Relaxed structures: PtAu2

Films of PtAu2 were cut with (0001), (10-10) or (10-11) faces. Each has the bulk's composition, and bare surfaces. Indices refer to the conventional cell of the ordered crystal (P-3m1). On the cubic axes of the simpler crystal in which Pt and Au aren't told apart, (0001) is of the type {111}, (10-10) is of the type {211} and (10-11) is of the type {511}. The in-plane lattice was held at the bulk's, and all atoms relaxed.

The (0001) surface of PtAu2 (P-3m1), 14.1 Å film, relaxed in r2SCAN (VASP):
6
Lattice="2.8513 0 0 -1.4257 2.4693 0 0 0 24.6849" pbc="T T F"
Au 0 1.646 6.418
Pt 0 0 8.791
Au 1.426 0.823 11.139
Au 0 1.646 13.546
Pt 0 0 15.894
Au 1.426 0.823 18.267

The (0001) surface of PtAu2 (P-3m1), 14.1 Å film, relaxed in PBEsol (VASP):
6
Lattice="2.8279 0 0 -1.4139 2.449 0 0 0 24.6849" pbc="T T F"
Au 0 1.633 6.492
Pt 0 0 8.834
Au 1.414 0.816 11.155
Au 0 1.633 13.53
Pt 0 0 15.851
Au 1.414 0.816 18.193

The (10-10) surface of PtAu2 (P-3m1), 12.2 Å film, relaxed in r2SCAN (VASP) (doubtful):
15
Lattice="2.8513 0 0 0 7.1205 0 0 0 24.4265" pbc="T T F"
Au 0 1.596 6.563
Au 0 4.222 7.595
Pt 1.426 6.561 7.581
Au 1.426 2.116 8.965
Pt 0 6.937 9.894
Au 1.426 4.599 10.369
Au 0 2.336 11.469
Pt 1.426 0 12.213
Au 0 4.785 12.957
Au 1.426 2.522 14.058
Pt 0 0.184 14.533
Au 1.426 5.005 15.462
Pt 1.426 0.559 16.845
Au 0 2.899 16.831
Au 0 5.525 17.864

The (10-10) surface of PtAu2 (P-3m1), 12.2 Å film, relaxed in PBEsol (VASP):
15
Lattice="2.8279 0 0 0 7.0369 0 0 0 24.4265" pbc="T T F"
Au 0 1.841 6.587
Pt 1.414 6.718 7.558
Au 0 4.401 7.783
Au 1.414 2.221 8.986
Pt 0 6.947 9.877
Au 1.414 4.633 10.44
Au 0 2.327 11.458
Pt 1.414 0 12.213
Au 0 4.71 12.968
Au 1.414 2.404 13.987
Pt 0 0.09 14.549
Au 1.414 4.816 15.441
Au 0 2.635 16.643
Pt 1.414 0.319 16.869
Au 0 5.196 17.839

The (10-11) surface of PtAu2 (P-3m1), 11.6 Å film, relaxed in r2SCAN (VASP):
15
Lattice="7.6702 0.0045 0 -0.5316 2.8013 0 0 0 23.8049" pbc="T T F"
Au 1.588 1.753 6.475
Pt 6.675 1.267 7.52
Au 4.001 0.759 7.697
Au 1.251 0.237 8.839
Pt 5.485 2.492 9.619
Au 2.875 1.997 10.307
Au 0.055 1.462 11.13
Pt 5.004 0.95 11.902
Au 2.283 0.433 12.675
Au 6.602 2.704 13.498
Pt 3.992 2.209 14.186
Au 1.088 1.658 14.966
Au 6.008 1.14 16.108
Pt 3.334 0.633 16.285
Au 0.75 0.142 17.33

The (10-11) surface of PtAu2 (P-3m1), 11.6 Å film, relaxed in PBEsol (VASP):
15
Lattice="7.5839 0.0001 0 -0.5272 2.7783 0 0 0 23.8049" pbc="T T F"
Au 1.582 1.739 6.538
Pt 6.596 1.252 7.525
Au 3.942 0.748 7.79
Au 1.217 0.231 8.869
Pt 5.437 2.471 9.628
Au 2.84 1.978 10.32
Au 0.052 1.449 11.144
Pt 4.948 0.939 11.902
Au 2.259 0.429 12.661
Au 6.527 2.678 13.485
Pt 3.931 2.185 14.177
Au 1.094 1.647 14.936
Au 5.954 1.13 16.015
Pt 3.299 0.626 16.28
Au 0.729 0.138 17.267
